Relaxed structures: Ga3AlP2As2

Films of Ga3AlP2As2 with (010) faces were cut to different thicknesses. Each has the bulk's composition, and bare surfaces. Indices refer to the conventional cell of the ordered crystal (Cm). On the hexagonal axes of the simpler crystal in which Al and Ga aren't told apart, (010) is of the type {11-20}. The in-plane lattice was held at the bulk's, and all atoms relaxed.

Ga3AlP2As2 (Cm), relaxed in PBE (VASP):
{"group": "Cm", "cell": {"a": 13.193, "b": 3.977, "c": 6.883, "beta": 100.04}, "sites": [["Al", "2a", 0.2457, 0.5, 0.2482], ["As", "2a", 0.4365, 0.5, 0.3124], ["As", "2a", 0.4375, 0, 0.8126], ["Ga", "2a", 0.0041, 0.5, 0.5012], ["Ga", "2a", 0.0041, 0, 0.0019], ["Ga", "2a", 0.2462, 0, 0.7486], ["P", "2a", 0.1878, 0.5, 0.5617], ["P", "2a", 0.1881, 0, 0.0634]]}

The (010) surface of Ga3AlP2As2 (Cm), 4.0 Å film, relaxed in PBE (VASP):
16
Lattice="6.8831 0 0 -2.3011 12.991 0 0 0 14.9885" pbc="T T F"
As 1.315 0.923 6.196
As 3.614 7.442 6.181
P 5.908 4.178 6.353
P 1.323 10.687 6.388
Ga 0.959 3.145 7.207
Ga 5.567 6.343 7.204
Al 3.246 9.636 7.234
Ga 0.983 12.858 7.231
Al 4.397 3.141 7.755
Ga 2.133 6.362 7.757
Ga -0.191 9.64 7.781
Ga 4.416 12.838 7.784
P 2.474 4.191 8.6
P 4.758 10.674 8.636
As 4.764 0.947 8.807
As 0.165 7.418 8.792

The (010) surface of Ga3AlP2As2 (Cm), 6.0 Å film, relaxed in PBE (VASP):
24
Lattice="6.8831 0 0 -2.3011 12.991 0 0 0 16.977" pbc="T T F"
As 1.107 0.798 6.21
As 3.4 7.303 6.203
P 1.157 10.545 6.347
P 5.743 4.053 6.359
Ga 5.559 6.342 6.834
Ga 0.977 12.831 6.83
Ga 0.972 3.161 6.9
Al 3.262 9.656 6.902
Ga 0.211 0.094 8.488
As 4.745 0.942 8.488
Al 4.778 3.444 8.488
P 2.466 4.174 8.488
Ga 2.515 6.603 8.488
As 0.16 7.427 8.488
Ga 0.194 9.926 8.488
P 4.742 10.654 8.488
Ga 0.972 3.161 10.077
Ga 5.559 6.342 10.143
Al 3.262 9.656 10.075
Ga 0.977 12.831 10.147
P 5.743 4.053 10.618
P 1.157 10.545 10.63
As 1.107 0.798 10.767
As 3.4 7.303 10.774

The (010) surface of Ga3AlP2As2 (Cm), 8.0 Å film, relaxed in PBE (VASP):
32
Lattice="6.8831 0 0 -2.3011 12.991 0 0 0 18.9655" pbc="T T F"
As 3.403 7.306 6.147
As 1.111 0.799 6.157
P 5.743 4.055 6.366
P 1.149 10.541 6.381
Ga 5.51 6.326 6.925
Ga 0.924 12.814 6.929
Ga 0.932 3.115 6.991
Al 3.211 9.6 7.016
Ga 0.122 0.028 8.324
Ga 2.422 6.531 8.317
Al 4.708 3.394 8.399
Ga 0.109 9.874 8.424
P 2.416 4.137 8.517
P 4.69 10.623 8.538
As 4.694 0.905 8.552
As 0.105 7.383 8.554
As 1.255 0.888 10.412
P 5.841 4.128 10.427
As 3.544 7.401 10.413
P 1.266 10.633 10.449
Ga 1.259 3.379 10.541
Ga 3.572 0.036 10.649
Ga -1.029 6.523 10.641
Al 3.558 9.889 10.567
Al 4.362 3.105 11.949
Ga 2.075 6.319 12.036
Ga -0.219 9.611 11.975
Ga 4.359 12.822 12.041
P 2.299 4.045 12.585
P 4.593 10.551 12.6
As 4.554 0.81 12.818
As -0.039 7.294 12.809

The (010) surface of Ga3AlP2As2 (Cm), 9.9 Å film, relaxed in PBE (VASP):
40
Lattice="6.8831 0 0 -2.3011 12.991 0 0 0 20.954" pbc="T T F"
As 1.074 0.781 6.18
As 3.361 7.279 6.173
P 5.712 4.025 6.392
P 1.121 10.514 6.386
Ga 5.481 6.303 6.888
Ga 0.901 12.792 6.884
Ga 0.91 3.101 6.993
Al 3.191 9.587 7
Ga 0.113 0.027 8.376
Al 4.695 3.381 8.449
Ga 2.412 6.528 8.375
As 4.686 0.899 8.469
P 2.407 4.131 8.513
As 0.096 7.381 8.472
Ga 0.102 9.865 8.455
P 4.686 10.618 8.508
Ga 3.53 0.005 10.477
As 1.205 0.855 10.477
Ga 1.227 3.362 10.477
P 5.799 4.099 10.477
Ga -1.068 6.496 10.477
As 3.496 7.371 10.477
Al 3.525 9.87 10.477
P 1.221 10.601 10.477
P 2.407 4.131 12.441
P 4.686 10.618 12.446
As 4.686 0.899 12.485
Al 4.695 3.381 12.505
As 0.096 7.381 12.482
Ga 0.102 9.865 12.498
Ga 0.113 0.027 12.578
Ga 2.412 6.528 12.579
Ga 0.91 3.101 13.961
Al 3.191 9.587 13.954
Ga 5.481 6.303 14.066
Ga 0.901 12.792 14.07
P 5.712 4.025 14.562
P 1.121 10.514 14.568
As 1.074 0.781 14.774
As 3.361 7.279 14.781
